Relaxed structures: Cs2CdSe2O6

In Cs2CdSe2O6, one Cd atom in 4 was replaced by Al or Zn. All runs used one cell of 44 atoms, in which the atoms and the lattice relaxed.

Al substituting for Cd in Cs2CdSe2O6 (R-3m), 1 in 4, relaxed in PBEsol (VASP):
{"group": "R-3m", "cell": {"a": 11.568, "c": 20.702}, "sites": [["Al", "3a", 0, 0, 0], ["Cd", "9e", 0, 0.5, 0], ["Cs", "6c", 0, 0, 0.2026], ["Cs", "18h", 0.0003, 0.5002, 0.8021], ["O", "18h", 0.0775, 0.155, 0.9412], ["O", "18h", 0.0782, 0.1565, 0.4073], ["O", "36i", 0.0216, 0.2743, 0.7389], ["Se", "6c", 0, 0, 0.3727], ["Se", "18h", 0.011, 0.5055, 0.634]]}

Zn substituting for Cd in Cs2CdSe2O6 (R-3m), 1 in 4, relaxed in PBEsol (VASP):
{"group": "R-3m", "cell": {"a": 11.549, "c": 20.694}, "sites": [["Cd", "9e", 0, 0.5, 0], ["Cs", "6c", 0, 0, 0.1996], ["Cs", "18h", 0.0013, 0.5006, 0.8012], ["O", "18h", 0.0777, 0.1553, 0.4059], ["O", "18h", 0.0846, 0.1691, 0.9339], ["O", "36i", 0.0151, 0.2621, 0.7382], ["Se", "6c", 0, 0, 0.3702], ["Se", "18h", 0.005, 0.5025, 0.6325], ["Zn", "3a", 0, 0, 0]]}
